Relaxed structures: KZnF3

A uniaxial stress strained KZnF3 along [001]. Positive strain is tensile. The atoms and the rest of the lattice relaxed, so that the only stress is the imposed one.

KZnF3 (Pm-3m), -0.75% uniaxial strain along [001], relaxed in r2SCAN (VASP):
{"group": "P4/mmm", "cell": {"a": 4.059, "c": 4.02}, "sites": [["F", "1c", 0.5, 0.5, 0], ["F", "2e", 0, 0.5, 0.5], ["K", "1a", 0, 0, 0], ["Zn", "1d", 0.5, 0.5, 0.5]]}

KZnF3 (Pm-3m), -0.75% uniaxial strain along [001], relaxed in PBEsol (Quantum ESPRESSO) (doubtful):
{"group": "P4/mmm", "cell": {"a": 4.056, "c": 4.019}, "sites": [["F", "1c", 0.5, 0.5, 0], ["F", "2e", 0, 0.5, 0.5], ["K", "1a", 0, 0, 0], ["Zn", "1d", 0.5, 0.5, 0.5]]}

KZnF3 (Pm-3m), -0.75% uniaxial strain along [001], relaxed in PBE (GPAW):
{"group": "P4/mmm", "cell": {"a": 4.132, "c": 4.093}, "sites": [["F", "1c", 0.5, 0.5, 0], ["F", "2e", 0, 0.5, 0.5], ["K", "1a", 0, 0, 0], ["Zn", "1d", 0.5, 0.5, 0.5]]}

KZnF3 (Pm-3m), -1.5% uniaxial strain along [001], relaxed in r2SCAN (VASP):
{"group": "P4/mmm", "cell": {"a": 4.067, "c": 3.989}, "sites": [["F", "1c", 0.5, 0.5, 0], ["F", "2e", 0, 0.5, 0.5], ["K", "1a", 0, 0, 0], ["Zn", "1d", 0.5, 0.5, 0.5]]}

KZnF3 (Pm-3m), -1.5% uniaxial strain along [001], relaxed in PBEsol (Quantum ESPRESSO) (doubtful):
{"group": "P4/mmm", "cell": {"a": 4.065, "c": 3.988}, "sites": [["F", "1c", 0.5, 0.5, 0], ["F", "2e", 0, 0.5, 0.5], ["K", "1a", 0, 0, 0], ["Zn", "1d", 0.5, 0.5, 0.5]]}

KZnF3 (Pm-3m), -1.5% uniaxial strain along [001], relaxed in PBE (GPAW):
{"group": "P4/mmm", "cell": {"a": 4.141, "c": 4.062}, "sites": [["F", "1c", 0.5, 0.5, 0], ["F", "2e", 0, 0.5, 0.5], ["K", "1a", 0, 0, 0], ["Zn", "1d", 0.5, 0.5, 0.5]]}

KZnF3 (Pm-3m), -2.25% uniaxial strain along [001], relaxed in r2SCAN (VASP):
{"group": "P4/mmm", "cell": {"a": 4.076, "c": 3.959}, "sites": [["F", "1c", 0.5, 0.5, 0], ["F", "2e", 0, 0.5, 0.5], ["K", "1a", 0, 0, 0], ["Zn", "1d", 0.5, 0.5, 0.5]]}

KZnF3 (Pm-3m), -2.25% uniaxial strain along [001], relaxed in PBEsol (Quantum ESPRESSO) (doubtful):
{"group": "P4/mmm", "cell": {"a": 4.073, "c": 3.958}, "sites": [["F", "1c", 0.5, 0.5, 0], ["F", "2e", 0, 0.5, 0.5], ["K", "1a", 0, 0, 0], ["Zn", "1d", 0.5, 0.5, 0.5]]}

KZnF3 (Pm-3m), -2.25% uniaxial strain along [001], relaxed in PBE (GPAW):
{"group": "P4/mmm", "cell": {"a": 4.151, "c": 4.031}, "sites": [["F", "1c", 0.5, 0.5, 0], ["F", "2e", 0, 0.5, 0.5], ["K", "1a", 0, 0, 0], ["Zn", "1d", 0.5, 0.5, 0.5]]}

KZnF3 (Pm-3m), -2.25% uniaxial strain along [001], other dimensions held, relaxed in r2SCAN (VASP):
{"group": "P4/mmm", "cell": {"a": 4.05, "c": 3.959}, "sites": [["F", "1c", 0.5, 0.5, 0], ["F", "2e", 0, 0.5, 0.5], ["K", "1a", 0, 0, 0], ["Zn", "1d", 0.5, 0.5, 0.5]]}

KZnF3 (Pm-3m), -2.25% uniaxial strain along [001], other dimensions held, relaxed in PBEsol (Quantum ESPRESSO) (doubtful):
{"group": "P4/mmm", "cell": {"a": 4.049, "c": 3.958}, "sites": [["F", "1c", 0.5, 0.5, 0], ["F", "2e", 0, 0.5, 0.5], ["K", "1a", 0, 0, 0], ["Zn", "1d", 0.5, 0.5, 0.5]]}

KZnF3 (Pm-3m), -2.25% uniaxial strain along [001], other dimensions held, relaxed in PBE (GPAW):
{"group": "P4/mmm", "cell": {"a": 4.124, "c": 4.031}, "sites": [["F", "1c", 0.5, 0.5, 0], ["F", "2e", 0, 0.5, 0.5], ["K", "1a", 0, 0, 0], ["Zn", "1d", 0.5, 0.5, 0.5]]}
